Relaxed structures: Sc3PbC

Biaxial strain was applied to Sc3PbC in the (001) plane. Positive strain is tensile. Indices refer to the conventional cell of the ordered crystal (Pm-3m). The atoms and the rest of the lattice relaxed, so that the only stress is the imposed one.

Sc3PbC (Pm-3m), relaxed in PW91 (SIESTA):
{"group": "Pm-3m", "cell": {"a": 4.562}, "sites": [["C", "1b", 0.5, 0.5, 0.5], ["Pb", "1a", 0, 0, 0], ["Sc", "3c", 0, 0.5, 0.5]]}

Sc3PbC (Pm-3m), -1.5% biaxial strain in the (001) plane, relaxed in PBE (Quantum ESPRESSO):
{"group": "P4/mmm", "cell": {"a": 4.492, "c": 4.588}, "sites": [["C", "1d", 0.5, 0.5, 0.5], ["Pb", "1a", 0, 0, 0], ["Sc", "1c", 0.5, 0.5, 0], ["Sc", "2e", 0, 0.5, 0.5]]}

Sc3PbC (Pm-3m), -0.75% biaxial strain in the (001) plane, relaxed in PBE (Quantum ESPRESSO):
{"group": "P4/mmm", "cell": {"a": 4.526, "c": 4.574}, "sites": [["C", "1d", 0.5, 0.5, 0.5], ["Pb", "1a", 0, 0, 0], ["Sc", "1c", 0.5, 0.5, 0], ["Sc", "2e", 0, 0.5, 0.5]]}

Sc3PbC (Pm-3m), +0.75% biaxial strain in the (001) plane, relaxed in PBE (Quantum ESPRESSO):
{"group": "P4/mmm", "cell": {"a": 4.595, "c": 4.547}, "sites": [["C", "1d", 0.5, 0.5, 0.5], ["Pb", "1a", 0, 0, 0], ["Sc", "1c", 0.5, 0.5, 0], ["Sc", "2e", 0, 0.5, 0.5]]}

Sc3PbC (Pm-3m), +1.5% biaxial strain in the (001) plane, relaxed in PBE (Quantum ESPRESSO):
{"group": "P4/mmm", "cell": {"a": 4.629, "c": 4.534}, "sites": [["C", "1d", 0.5, 0.5, 0.5], ["Pb", "1a", 0, 0, 0], ["Sc", "1c", 0.5, 0.5, 0], ["Sc", "2e", 0, 0.5, 0.5]]}

Sc3PbC (Pm-3m), +1.5% biaxial strain in the (001) plane, relaxed in PW91 (SIESTA):
{"group": "P4/mmm", "cell": {"a": 4.631, "c": 4.537}, "sites": [["C", "1d", 0.5, 0.5, 0.5], ["Pb", "1a", 0, 0, 0], ["Sc", "1c", 0.5, 0.5, 0], ["Sc", "2e", 0, 0.5, 0.5]]}

Sc3PbC (Pm-3m), +1.5% biaxial strain in the (001) plane, other dimensions held, relaxed in PBE (Quantum ESPRESSO):
{"group": "P4/mmm", "cell": {"a": 4.629, "c": 4.56}, "sites": [["C", "1d", 0.5, 0.5, 0.5], ["Pb", "1a", 0, 0, 0], ["Sc", "1c", 0.5, 0.5, 0], ["Sc", "2e", 0, 0.5, 0.5]]}
